Crystal record: NiAgCu2Al2 (P4mm)

This crystal was built from AgCuAl (Imm2; itself made from Ag by substitution) by making a 1 + 1 superlattice of Ag and Ni (001) planes.

Structure relaxed by PBE in the program VASP. Relaxed separately: the machine-learned potential MACE-MPA-0.

Computing times, on virtual CPUs of a shared server
Method | k-points | One run
PBE (VASP) | 12×12×4 | 1.8 min on 1 CPU
SCAN (VASP) | 12×12×4 | 5.2 min on 2 CPUs
MACE-MPA-0 | n/a | under 1 s on 1 CPU
One run is the wall time to compute the 6-atom cell from scratch, at fixed geometry with those k-points, plus any analysis of its bands, orbitals and charges, which differs between methods.

The density of states is a broadened average over interpolated bands, and can be 20% or more from the value at the Fermi level itself. The properties listed below are for a state with no moment on Ni.

Property | Method and value
Formation energy (eV/atom) | PBE gives −0.235, MACE-MPA-0 gives −0.237
Volume per atom (Å³) | PBE gives 13.51, MACE-MPA-0 gives 13.34
Bulk modulus (GPa) | MACE-MPA-0 gives 115
Density of states within 0.4 eV of E_F (states/eV per atom) | PBE gives 0.32

It has no band gap in PBE. The force field EAM has no result, as it relaxes the crystal to another structure.

At 0 K, MACE-MPA-0 finds no imaginary vibration in a supercell of 24 atoms.

data_NiAgCu2Al2
_symmetry_space_group_name_H-M 'P4mm'
_symmetry_Int_Tables_number 99
_cell_length_a 3.037
_cell_length_b 3.037
_cell_length_c 8.791
_cell_angle_alpha 90
_cell_angle_beta 90
_cell_angle_gamma 90
loop_
_atom_site_label
_atom_site_fract_x
_atom_site_fract_y
_atom_site_fract_z
Al1 0.5 0.5 0.1985
Al2 0 0 0.645
Cu1 0 0 0.347
Cu2 0.5 0.5 0.8052
Ni1 0.5 0.5 0.5032
Ag1 0 0 0.0011